Tetragonal Cd2HfPbO6 from first principles

This crystal was derived from Sr2HfSnO6 (I4/m; itself made from SrSnO3 by substitution) by replacing Sr by Cd, then replacing Sn by Pb.

PBE: plane-wave DFT (VASP), gave the structure
HSE06@PBE: hybrid DFT (GPAW), at the PBE geometry
SevenNet-0: machine-learned potential, relaxed for itself

Computing times, on virtual CPUs of a shared server
Method | k-points | One run
PBE (VASP) | 6×6×6 | not given
mBJ (VASP) | 6×6×6 | not given
HSE06@PBE (GPAW) | 3×3×3 | 2.1 min on 4 CPUs
SevenNet-0 | n/a | under 1 s on 1 CPU
One run is the wall time to compute the 10-atom cell from scratch, at fixed geometry with those k-points, plus any analysis of its bands, orbitals and charges, which differs between methods.

A machine-learned potential finds that this structure, once disturbed, distorts and gains at least 126 meV per atom. The HSE06@PBE k-mesh misses a band edge, which was reached by a step of 0.15 eV along the PBE bands. Spin-orbit coupling is left out of the properties listed below, though the crystal holds Pb.

Property | PBE | HSE06@PBE | SevenNet-0
Band gap (eV) | 0.63 | 1.95 | n/a
Formation energy (eV/atom) | −1.595 | n/a | −1.633
Volume per atom (Å³) | 13.68 | n/a | 13.67
Harmonic-mean electron mass (m_e) | 0.174 | n/a | n/a

In PBE the gap is indirect; the valence edge is mainly O p. mBJ in the program VASP disagrees on the harmonic-mean electron mass, giving 0.310 m_e.

At 0 K, SevenNet-0 finds it unstable, with imaginary vibration at the zone centre (down to 211i cm⁻¹).

The crystal is tetragonal (I4/m). Its primitive cell in extended XYZ format, in Å:
10
Lattice="2.8985 2.8985 -4.0719 -2.8985 -2.8985 -4.0719 -2.8985 2.8985 4.0719" pbc="T T T"
O -0.996 1.983 0
O 0.916 1.903 -4.072
O -3.814 0.996 0
O -1.903 0.916 -4.072
O 0 0 -6.073
O 0 0 -2.07
Cd -2.898 0 -2.036
Cd 0 2.898 -2.036
Pb 0 0 0
Hf 0 0 -4.072

Hf has 6 O at 2.00 to 2.11 Å; Cd has 4 O at 2.44 Å; Pb has 6 O at 2.07 to 2.22 Å.